Relaxed structures: Pt2Ni5Al7

In Pt2Ni5Al7, a fraction x of the Ni atoms was replaced by Co. Every composition used one cell of 14 atoms with 5 of these sites, and the atoms and the lattice relaxed.

Pt2Ni5Al7 (P2/m), relaxed in PBEsol (VASP):
{"group": "P2/m", "cell": {"a": 6.52, "b": 2.95, "c": 9.178, "beta": 97.81}, "sites": [["Al", "1b", 0, 0.5, 0], ["Al", "2n", 0.128, 0.5, 0.7181], ["Al", "2n", 0.2679, 0.5, 0.4217], ["Al", "2n", 0.4222, 0.5, 0.1303], ["Ni", "1c", 0, 0, 0.5], ["Ni", "2m", 0.1464, 0, 0.2085], ["Ni", "2m", 0.2812, 0, 0.9243], ["Pt", "2m", 0.4285, 0, 0.6461]]}

Pt2Ni5Al7 (P2/m), relaxed in BEEF-vdW (VASP):
{"group": "P2/m", "cell": {"a": 6.598, "b": 2.988, "c": 9.295, "beta": 97.88}, "sites": [["Al", "1b", 0, 0.5, 0], ["Al", "2n", 0.1277, 0.5, 0.718], ["Al", "2n", 0.2682, 0.5, 0.4216], ["Al", "2n", 0.4225, 0.5, 0.1303], ["Ni", "1c", 0, 0, 0.5], ["Ni", "2m", 0.1462, 0, 0.2084], ["Ni", "2m", 0.2808, 0, 0.9248], ["Pt", "2m", 0.4283, 0, 0.6464]]}

Pt2CoNi4Al7 (Pm), spin-polarized, relaxed in PBEsol (VASP):
{"group": "Pm", "cell": {"a": 6.53, "b": 2.933, "c": 9.166, "beta": 97.74}, "sites": [["Al", "1b", 0.1249, 0.5, 0.719], ["Al", "1b", 0.2672, 0.5, 0.4212], ["Al", "1b", 0.4228, 0.5, 0.1296], ["Al", "1b", 0.5808, 0.5, 0.8693], ["Al", "1b", 0.7318, 0.5, 0.58], ["Al", "1b", 0.8732, 0.5, 0.283], ["Al", "1b", 0.9993, 0.5, 0.9981], ["Co", "1a", 0.8524, 0, 0.7911], ["Ni", "1a", 0.0007, 0, 0.5029], ["Ni", "1a", 0.1468, 0, 0.2067], ["Ni", "1a", 0.2807, 0, 0.9233], ["Ni", "1a", 0.7219, 0, 0.0755], ["Pt", "1a", 0.4267, 0, 0.6468], ["Pt", "1a", 0.5709, 0, 0.3535]]}

Pt2CoNi4Al7 (Pm), spin-polarized, relaxed in BEEF-vdW (VASP):
{"group": "Pm", "cell": {"a": 6.597, "b": 2.977, "c": 9.283, "beta": 97.87}, "sites": [["Al", "1b", 0.1249, 0.5, 0.7191], ["Al", "1b", 0.2678, 0.5, 0.421], ["Al", "1b", 0.4229, 0.5, 0.13], ["Al", "1b", 0.5803, 0.5, 0.869], ["Al", "1b", 0.7317, 0.5, 0.5802], ["Al", "1b", 0.8733, 0.5, 0.2826], ["Al", "1b", 0.999, 0.5, 0.9982], ["Co", "1a", 0.8528, 0, 0.7912], ["Ni", "1a", 0.001, 0, 0.5027], ["Ni", "1a", 0.1465, 0, 0.2068], ["Ni", "1a", 0.2806, 0, 0.9241], ["Ni", "1a", 0.7207, 0, 0.0748], ["Pt", "1a", 0.4264, 0, 0.6468], ["Pt", "1a", 0.5721, 0, 0.3534]]}

Pt2Co3Ni2Al7 (P2/m), spin-polarized, relaxed in BEEF-vdW (VASP) (doubtful):
{"group": "P2/m", "cell": {"a": 6.529, "b": 3.003, "c": 9.229, "beta": 98.14}, "sites": [["Al", "1b", 0, 0.5, 0], ["Al", "2n", 0.1296, 0.5, 0.7187], ["Al", "2n", 0.266, 0.5, 0.4225], ["Al", "2n", 0.4247, 0.5, 0.1287], ["Co", "1c", 0, 0, 0.5], ["Co", "2m", 0.2806, 0, 0.925], ["Ni", "2m", 0.1472, 0, 0.2089], ["Pt", "2m", 0.4295, 0, 0.6453]]}

Pt2Co4NiAl7 (Pm), spin-polarized, relaxed in PBEsol (VASP):
{"group": "Pm", "cell": {"a": 6.476, "b": 2.933, "c": 9.118, "beta": 97.93}, "sites": [["Al", "1b", 0.0025, 0.5, 0.9989], ["Al", "1b", 0.1257, 0.5, 0.7197], ["Al", "1b", 0.2657, 0.5, 0.4197], ["Al", "1b", 0.418, 0.5, 0.1299], ["Al", "1b", 0.5775, 0.5, 0.8693], ["Al", "1b", 0.7351, 0.5, 0.5801], ["Al", "1b", 0.8753, 0.5, 0.2827], ["Co", "1a", 0.0009, 0, 0.5002], ["Co", "1a", 0.1465, 0, 0.2086], ["Co", "1a", 0.2834, 0, 0.9242], ["Co", "1a", 0.8511, 0, 0.7912], ["Ni", "1a", 0.7183, 0, 0.0756], ["Pt", "1a", 0.4259, 0, 0.6447], ["Pt", "1a", 0.5741, 0, 0.355]]}

Pt2Co4NiAl7 (Pm), spin-polarized, relaxed in BEEF-vdW (VASP):
{"group": "Pm", "cell": {"a": 6.548, "b": 2.981, "c": 9.216, "beta": 97.93}, "sites": [["Al", "1b", 0.0039, 0.5, 0.9987], ["Al", "1b", 0.1262, 0.5, 0.7196], ["Al", "1b", 0.2649, 0.5, 0.4196], ["Al", "1b", 0.4168, 0.5, 0.1301], ["Al", "1b", 0.5776, 0.5, 0.8685], ["Al", "1b", 0.7353, 0.5, 0.5804], ["Al", "1b", 0.875, 0.5, 0.2837], ["Co", "1a", 0.0004, 0, 0.5009], ["Co", "1a", 0.1443, 0, 0.2084], ["Co", "1a", 0.2857, 0, 0.9243], ["Co", "1a", 0.8519, 0, 0.7921], ["Ni", "1a", 0.7181, 0, 0.0753], ["Pt", "1a", 0.4264, 0, 0.644], ["Pt", "1a", 0.5734, 0, 0.3541]]}

Pt2Co5Al7 (P2/m), spin-polarized, relaxed in PBEsol (VASP):
{"group": "P2/m", "cell": {"a": 6.473, "b": 2.918, "c": 9.108, "beta": 97.86}, "sites": [["Al", "1b", 0, 0.5, 0], ["Al", "2n", 0.1258, 0.5, 0.7198], ["Al", "2n", 0.2644, 0.5, 0.4193], ["Al", "2n", 0.4211, 0.5, 0.1289], ["Co", "1c", 0, 0, 0.5], ["Co", "2m", 0.1482, 0, 0.2082], ["Co", "2m", 0.283, 0, 0.9238], ["Pt", "2m", 0.4264, 0, 0.6443]]}

Pt2Co5Al7 (P2/m), spin-polarized, relaxed in BEEF-vdW (VASP):
{"group": "P2/m", "cell": {"a": 6.55, "b": 2.957, "c": 9.217, "beta": 97.84}, "sites": [["Al", "1b", 0, 0.5, 0], ["Al", "2n", 0.1253, 0.5, 0.7196], ["Al", "2n", 0.2642, 0.5, 0.4192], ["Al", "2n", 0.4209, 0.5, 0.1287], ["Co", "1c", 0, 0, 0.5], ["Co", "2m", 0.1482, 0, 0.2081], ["Co", "2m", 0.2829, 0, 0.9237], ["Pt", "2m", 0.4263, 0, 0.6444]]}
